Relaxed structures: KInSbH

One point defect at a time was put into KInSbH: K vacancy; Sb vacancy. The perfect cell has 52 atoms. Its lattice was held, and the atoms relaxed.

KInSbH (R3m), relaxed in r2SCAN:
{"group": "R3m", "cell": {"a": 4.568, "c": 19.459}, "sites": [["H", "3a", 0, 0, 0.6131], ["In", "3a", 0, 0, 0.5193], ["K", "3a", 0, 0, 0.0004], ["Sb", "3a", 0, 0, 0.7992]]}

A neutral K vacancy in KInSbH (R3m), 52-atom cell, relaxed in r2SCAN:
{"group": "R3", "cell": {"a": 16.472, "c": 19.459}, "sites": [["H", "3a", 0, 0, 0.6125], ["H", "9b", 0.0262, 0.4363, 0.2789], ["H", "9b", 0.0537, 0.8651, 0.9461], ["H", "9b", 0.1022, 0.7388, 0.2815], ["H", "9b", 0.1824, 0.0519, 0.2806], ["In", "3a", 0, 0, 0.5189], ["In", "9b", 0.0257, 0.4363, 0.1853], ["In", "9b", 0.0508, 0.8726, 0.8543], ["In", "9b", 0.101, 0.743, 0.1881], ["In", "9b", 0.1799, 0.0511, 0.1869], ["K", "9b", 0.0322, 0.4399, 0.6666], ["K", "9b", 0.0515, 0.871, 0.3333], ["K", "9b", 0.1083, 0.7435, 0.6667], ["K", "9b", 0.179, 0.0511, 0.6663], ["Sb", "3a", 0, 0, 0.7983], ["Sb", "9b", 0.0261, 0.4363, 0.4649], ["Sb", "9b", 0.0511, 0.8715, 0.1332], ["Sb", "9b", 0.1023, 0.743, 0.4645], ["Sb", "9b", 0.1805, 0.0528, 0.4655]]}

A neutral K vacancy in KInSbH (R3m), 52-atom cell, relaxed in PBEsol:
{"group": "R3", "cell": {"a": 16.349, "c": 19.109}, "sites": [["H", "3a", 0, 0, 0.3855], ["H", "9b", 0.0294, 0.5938, 0.0497], ["H", "9b", 0.0517, 0.1817, 0.7177], ["H", "9b", 0.1031, 0.3598, 0.0525], ["H", "9b", 0.1873, 0.1339, 0.0512], ["In", "3a", 0, 0, 0.4809], ["In", "9b", 0.0242, 0.5899, 0.145], ["In", "9b", 0.0512, 0.1797, 0.8132], ["In", "9b", 0.103, 0.3591, 0.148], ["In", "9b", 0.1777, 0.1271, 0.1449], ["K", "9b", 0.0307, 0.5896, 0.6677], ["K", "9b", 0.0512, 0.179, 0.3346], ["K", "9b", 0.1056, 0.3646, 0.6679], ["K", "9b", 0.1805, 0.1289, 0.6676], ["Sb", "3a", 0, 0, 0.2032], ["Sb", "9b", 0.0262, 0.5907, 0.8699], ["Sb", "9b", 0.0531, 0.1806, 0.536], ["Sb", "9b", 0.1033, 0.3597, 0.8696], ["Sb", "9b", 0.1795, 0.1284, 0.8691]]}

A neutral Sb vacancy in KInSbH (R3m), 52-atom cell, spin-polarized, relaxed in r2SCAN:
{"group": "R3", "cell": {"a": 16.472, "c": 19.459}, "sites": [["H", "3a", 0, 0, 0.9266], ["H", "9b", 0.0258, 0.4328, 0.5851], ["H", "9b", 0.043, 0.8923, 0.2499], ["H", "9b", 0.0958, 0.736, 0.5884], ["H", "9b", 0.185, 0.056, 0.5882], ["In", "3a", 0, 0, 0.8307], ["In", "9b", 0.0247, 0.4329, 0.4909], ["In", "9b", 0.04, 0.8986, 0.1551], ["In", "9b", 0.0953, 0.7359, 0.4946], ["In", "9b", 0.1851, 0.057, 0.4944], ["K", "3a", 0, 0, 0.3246], ["K", "9b", 0.0316, 0.4397, 0.9735], ["K", "9b", 0.0542, 0.8722, 0.6435], ["K", "9b", 0.1084, 0.7424, 0.9728], ["K", "9b", 0.1848, 0.0528, 0.9725], ["Sb", "9b", 0.0353, 0.4468, 0.7742], ["Sb", "9b", 0.0552, 0.8728, 0.4434], ["Sb", "9b", 0.1116, 0.7413, 0.7745], ["Sb", "9b", 0.18, 0.0556, 0.7757]]}

A neutral Sb vacancy in KInSbH (R3m), 52-atom cell, spin-polarized, relaxed in PBEsol:
{"group": "R3", "cell": {"a": 16.349, "c": 19.109}, "sites": [["H", "3a", 0, 0, 0.0728], ["H", "9b", 0.0279, 0.5983, 0.7428], ["H", "9b", 0.0566, 0.1857, 0.4095], ["H", "9b", 0.0997, 0.3594, 0.747], ["H", "9b", 0.1503, 0.1073, 0.7475], ["In", "3a", 0, 0, 0.1704], ["In", "9b", 0.0268, 0.5986, 0.8384], ["In", "9b", 0.0577, 0.1858, 0.5052], ["In", "9b", 0.0993, 0.3577, 0.843], ["In", "9b", 0.1381, 0.099, 0.8439], ["K", "3a", 0, 0, 0.6737], ["K", "9b", 0.0338, 0.5914, 0.3616], ["K", "9b", 0.0522, 0.184, 0.029], ["K", "9b", 0.1067, 0.3658, 0.3607], ["K", "9b", 0.1827, 0.1279, 0.3574], ["Sb", "9b", 0.0391, 0.5933, 0.5602], ["Sb", "9b", 0.056, 0.1804, 0.2265], ["Sb", "9b", 0.1156, 0.37, 0.5603], ["Sb", "9b", 0.183, 0.1271, 0.5573]]}
